Relaxed structures: CsNa2Bi

One point defect at a time was put into CsNa2Bi: Na vacancy; Cs vacancy; Ar interstitial. The perfect cell has 32 atoms. Its lattice was held, and the atoms relaxed.

CsNa2Bi (R-3m), relaxed in r2SCAN:
{"group": "R-3m", "cell": {"a": 5.457, "c": 19.137}, "sites": [["Bi", "3b", 0, 0, 0.5], ["Cs", "3a", 0, 0, 0], ["Na", "6c", 0, 0, 0.1984]]}

CsNa2Bi (R-3m), relaxed in PBEsol:
{"group": "R-3m", "cell": {"a": 5.433, "c": 18.445}, "sites": [["Bi", "3b", 0, 0, 0.5], ["Cs", "3a", 0, 0, 0], ["Na", "6c", 0, 0, 0.2032]]}

CsNa2Bi (R-3m), relaxed in r2SCAN+D4:
{"group": "R-3m", "cell": {"a": 5.445, "c": 18.934}, "sites": [["Bi", "3b", 0, 0, 0.5], ["Cs", "3a", 0, 0, 0], ["Na", "6c", 0, 0, 0.1995]]}

A neutral Na vacancy in CsNa2Bi (R-3m), 32-atom cell, spin-polarized, relaxed in r2SCAN:
{"group": "R3m", "cell": {"a": 10.914, "c": 38.273}, "sites": [["Bi", "3a", 0, 0, 0.2538], ["Bi", "3a", 0, 0, 0.7499], ["Bi", "9b", 0.0064, 0.5032, 0.2502], ["Bi", "9b", 0.1667, 0.3333, 0.0838], ["Cs", "3a", 0, 0, 0.5003], ["Cs", "3a", 0, 0, 0.9962], ["Cs", "9b", 0.0039, 0.502, 0.9994], ["Cs", "9b", 0.0322, 0.5161, 0.502], ["Na", "3a", 0, 0, 0.1027], ["Na", "3a", 0, 0, 0.4008], ["Na", "3a", 0, 0, 0.6014], ["Na", "9b", 0.0011, 0.5006, 0.0981], ["Na", "9b", 0.0052, 0.5026, 0.8997], ["Na", "9b", 0.0131, 0.5066, 0.598], ["Na", "9b", 0.1683, 0.3367, 0.7343]]}

A neutral Na vacancy in CsNa2Bi (R-3m), 32-atom cell, spin-polarized, relaxed in PBEsol:
{"group": "R3m", "cell": {"a": 10.866, "c": 36.891}, "sites": [["Bi", "3a", 0, 0, 0.2529], ["Bi", "3a", 0, 0, 0.748], ["Bi", "9b", 0.0002, 0.5001, 0.7517], ["Bi", "9b", 0.0056, 0.5028, 0.2505], ["Cs", "3a", 0, 0, 0.5], ["Cs", "3a", 0, 0, 0.9962], ["Cs", "9b", 0.0008, 0.5004, 0.9988], ["Cs", "9b", 0.0377, 0.5189, 0.5024], ["Na", "3a", 0, 0, 0.1075], ["Na", "3a", 0, 0, 0.3984], ["Na", "3a", 0, 0, 0.6031], ["Na", "9b", 0.0008, 0.5004, 0.0998], ["Na", "9b", 0.0042, 0.5021, 0.8963], ["Na", "9b", 0.0108, 0.5054, 0.6002], ["Na", "9b", 0.1695, 0.339, 0.7322]]}

A neutral Na vacancy in CsNa2Bi (R-3m), 32-atom cell, spin-polarized, relaxed in r2SCAN+D4:
{"group": "R3m", "cell": {"a": 10.89, "c": 37.867}, "sites": [["Bi", "3a", 0, 0, 0.2491], ["Bi", "3a", 0, 0, 0.7531], ["Bi", "9b", 0, 0.5, 0.2508], ["Bi", "9b", 0.0062, 0.5031, 0.7503], ["Cs", "3a", 0, 0, 0.0002], ["Cs", "3a", 0, 0, 0.4963], ["Cs", "9b", 0.0033, 0.5016, 0.4993], ["Cs", "9b", 0.0331, 0.5165, 0.0021], ["Na", "3a", 0, 0, 0.1019], ["Na", "3a", 0, 0, 0.6039], ["Na", "3a", 0, 0, 0.9004], ["Na", "9b", 0.0008, 0.5004, 0.5985], ["Na", "9b", 0.0049, 0.5025, 0.3989], ["Na", "9b", 0.0122, 0.5061, 0.0984], ["Na", "9b", 0.1687, 0.3374, 0.2338]]}

A neutral Cs vacancy in CsNa2Bi (R-3m), 32-atom cell, relaxed in r2SCAN:
{"group": "R-3m", "cell": {"a": 10.914, "c": 38.273}, "sites": [["Bi", "6c", 0, 0, 0.2586], ["Bi", "18h", 0.0034, 0.5017, 0.2455], ["Cs", "3b", 0, 0, 0.5], ["Cs", "9d", 0, 0.5, 0.5], ["Cs", "9e", 0, 0.5, 0], ["Na", "6c", 0, 0, 0.0935], ["Na", "6c", 0, 0, 0.4019], ["Na", "18h", 0.008, 0.504, 0.9004], ["Na", "18h", 0.0151, 0.5076, 0.6044]]}

A neutral Cs vacancy in CsNa2Bi (R-3m), 32-atom cell, relaxed in PBEsol:
{"group": "R-3m", "cell": {"a": 10.866, "c": 36.891}, "sites": [["Bi", "6c", 0, 0, 0.2603], ["Bi", "18h", 0.0038, 0.5019, 0.2453], ["Cs", "3b", 0, 0, 0.5], ["Cs", "9d", 0, 0.5, 0.5], ["Cs", "9e", 0, 0.5, 0], ["Na", "6c", 0, 0, 0.0956], ["Na", "6c", 0, 0, 0.3991], ["Na", "18h", 0.0095, 0.5048, 0.8986], ["Na", "18h", 0.0194, 0.5097, 0.6076]]}

A neutral Cs vacancy in CsNa2Bi (R-3m), 32-atom cell, relaxed in r2SCAN+D4:
{"group": "R-3m", "cell": {"a": 10.89, "c": 37.867}, "sites": [["Bi", "6c", 0, 0, 0.2584], ["Bi", "18h", 0.0035, 0.5018, 0.2458], ["Cs", "3b", 0, 0, 0.5], ["Cs", "9d", 0, 0.5, 0.5], ["Cs", "9e", 0, 0.5, 0], ["Na", "6c", 0, 0, 0.0935], ["Na", "6c", 0, 0, 0.4012], ["Na", "18h", 0.008, 0.504, 0.9], ["Na", "18h", 0.0157, 0.5079, 0.6053]]}

A neutral Ar interstitial in CsNa2Bi (R-3m), 32-atom cell, relaxed in r2SCAN:
33
Lattice="10.9141 0 0 -5.4571 -9.4519 0 0 6.3013 -12.7578" pbc="T T T"
Cs 0 -3.173 -12.59
Na -2.64 -1.652 -10.084
Na 2.64 -1.652 -10.084
Na 0 3.128 -10.052
Na 5.457 3.23 -10.084
Bi 5.457 -0.024 -9.71
Bi -2.724 -4.747 -9.422
Bi 2.724 -4.747 -9.422
Bi 0 -0.029 -9.434
Na 5.457 -3.166 -9.008
Na 2.735 1.547 -9.014
Na 8.179 1.547 -9.014
Na 0 -3.173 -8.446
Cs 0 3.123 -6.467
Cs 2.882 -1.508 -6.389
Cs 8.032 -1.508 -6.389
Cs 5.457 2.948 -6.391
Bi 0 -3.175 -4.068
Na -2.758 -4.767 -3.976
Na 2.758 -4.767 -3.976
Na 0 0.01 -3.968
Na 5.457 -0.024 -3.542
Bi -2.731 -7.899 -3.077
Bi 2.731 -7.899 -3.077
Bi 5.457 -3.178 -3.079
Na 5.457 -6.324 -2.754
Na 0 -6.194 -2.694
Na 2.616 -1.665 -2.693
Na 8.298 -1.665 -2.693
Ar 0 -3.171 -0.115
Cs 5.457 -9.116 0.001
Cs 3.036 -4.93 -0.002
Cs 7.878 -4.93 -0.002

A neutral Ar interstitial in CsNa2Bi (R-3m), 32-atom cell, relaxed in r2SCAN+D4:
33
Lattice="10.8905 0 0 -5.4452 -9.4314 0 0 6.2876 -12.6224" pbc="T T T"
Cs 5.445 -2.813 -12.621
Cs 0 -3.167 -12.441
Na -2.629 -1.65 -9.988
Na 2.629 -1.65 -9.988
Na 0 3.121 -9.95
Na 5.445 3.229 -9.988
Bi 5.445 -0.024 -9.599
Bi -2.718 -4.737 -9.321
Bi 2.718 -4.737 -9.321
Bi 0 -0.029 -9.327
Na 5.445 -3.162 -8.899
Na 2.727 1.545 -8.901
Na 8.163 1.545 -8.901
Na 0 -3.167 -8.271
Cs 0 3.119 -6.393
Cs 2.902 -1.491 -6.322
Cs 7.988 -1.491 -6.322
Cs 5.445 2.912 -6.323
Bi 0 -3.168 -4.065
Na -2.753 -4.757 -3.968
Na 2.753 -4.757 -3.968
Na 0 0.01 -3.964
Na 5.445 -0.024 -3.499
Bi -2.726 -7.882 -3.05
Bi 2.726 -7.882 -3.05
Bi 5.445 -3.172 -3.051
Na 5.445 -6.311 -2.711
Na 0 -6.175 -2.656
Na 2.605 -1.664 -2.655
Na 8.286 -1.664 -2.655
Ar 0 -3.165 -0.136
Cs 3.028 -4.917 0.001
Cs 7.863 -4.917 0.001
